Monoclinic C10F8N2 from first principles

This crystal was built from C10H8N2 (P21/c) by replacing H by F.

Method
Structure relaxed by r2SCAN+D3(BJ) in our DFT code. Also run on that structure: G0W0@r2SCAN (VASP).

Computing times, on virtual CPUs of a shared AMD EPYC server
Method | k-points | One run
r2SCAN+D3(BJ) (our DFT code) | 5×2×2 | 86 s on 2 CPUs
r2SCAN+D3(BJ) (VASP) | 5×2×2 | not given
MS-PBEl (VASP) | 5×2×2 | not given
r2SCAN+rVV10+SOC (our DFT code) | 5×2×2 | 54 s on 6 CPUs
DD-r2SCANH (VASP) | 3×1×1 | not given
HSE06+D3(BJ) (our DFT code) | 4×2×2 | 2.7 min on 2 CPUs
G0W0@r2SCAN (VASP) | 3×1×1 | not given
evGW0@r2SCAN (VASP) | 3×1×1 | not given
G0W0+BSE (VASP) | 5×2×2 | not given
One run is the wall time to compute the 40-atom cell from scratch, at fixed geometry with those k-points, plus any analysis of its bands, orbitals and charges, which differs between methods. One run of DD-r2SCANH (VASP) leaves out the run for its permittivity. Semilocal runs correct the energies, forces and stresses of HSE06+D3(BJ) (our DFT code) for a coarse k-mesh, and a single run's time leaves them out. The time of a method with +BSE in its name includes its semilocal bands and screening, but not the run whose gap it borrows.

An atom moved by 1.3 Å as the cell relaxed, so its bonds may not be those that it was built with. The cell's proportions changed by 23% as it relaxed. The G0W0@r2SCAN k-mesh misses a band edge, which was reached by a step of 0.16 eV along the r2SCAN+D3(BJ) bands. The formation energy's elemental references include diamond-cubic C.

Structure
The crystal is monoclinic, P21/c (No. 14), with a = 4.609 Å, b = 9.672 Å, c = 11.865 Å, β = 95.0°. Its sites are F 4e (0.312, 0.199, 0.1355), 4e (0.612, 0.374, 0.0413), 4e (0.039, 0.703, 0.0508), 4e (0.535, 0.170, 0.3624); C 4e (0.410, 0.104, 0.0680), 4e (0.321, 0.968, 0.0844), 4e (0.326, 0.713, 0.0398), 4e (0.412, 0.861, 0.0159), 4e (0.022, 0.438, 0.2618); N 4e (0.142, 0.945, 0.1680).

Stability
At 0 K, rVV10 in our DFT code finds almost no stiffness against one strain.

Properties
Property | r2SCAN+D3(BJ) | G0W0@r2SCAN
Band gap (eV) | 3.21 | 5.70
Formation energy (eV/atom) | −0.670 | n/a
Volume per atom (Å³) | 13.17 | n/a

In r2SCAN+D3(BJ) the gap is nearly direct; the valence edge is mainly C p; the conduction edge is mainly C p. The self-consistent evGW0@r2SCAN in the program VASP gives a band gap of 5.99 eV. Local-orbital LDA in the program CP2K has no result, as its relaxation didn't settle in 14 steps. The machine-learned potential SevenNet-0+D3(BJ) has no result, as it relaxes the crystal to another structure. Excitons were added by the Bethe-Salpeter equation (G0W0+BSE, in VASP), on r2SCAN bands moved rigidly to the gap of G0W0@r2SCAN. In tests, such excitons' binding energies lay 10 to 90% above those of published calculations. The ions are held still. In a polar crystal their screening weakens the real binding, at times severalfold if it is well under 1 eV. The equation's k-mesh and limited bands can put its refractive index 5% off, or 10% near the absorption edge. Too narrow a borrowed gap puts the excitons too low by as much, and an index too high. In G0W0+BSE, the lowest direct exciton's binding energy is 1.70 eV, the lowest bright exciton's energy is 4.05 eV and the mean refractive index at 589 nm is 1.62. The binding energy counts from the smallest direct gap, and that exciton is bright.